Relaxed structures: GeSn7

In GeSn7, a fraction x of the Ge atoms was replaced by C. Every composition used one cell of 16 atoms with 2 of these sites, and the atoms and the lattice relaxed.

GeCSn14 (F-43m), relaxed in r2SCAN (VASP):
{"group": "F-43m", "cell": {"a": 12.658}, "sites": [["C", "4a", 0, 0, 0], ["Ge", "4b", 0, 0, 0.5], ["Sn", "16e", 0.1075, 0.1075, 0.1075], ["Sn", "16e", 0.1215, 0.1215, 0.6215], ["Sn", "24g", 0.0032, 0.25, 0.25]]}

GeCSn14 (F-43m), relaxed in PBEsol (Quantum ESPRESSO):
{"group": "F-43m", "cell": {"a": 12.579}, "sites": [["C", "4a", 0, 0, 0], ["Ge", "4b", 0, 0, 0.5], ["Sn", "16e", 0.1068, 0.1068, 0.8932], ["Sn", "16e", 0.1216, 0.1216, 0.3784], ["Sn", "24g", 0.0041, 0.25, 0.75]]}
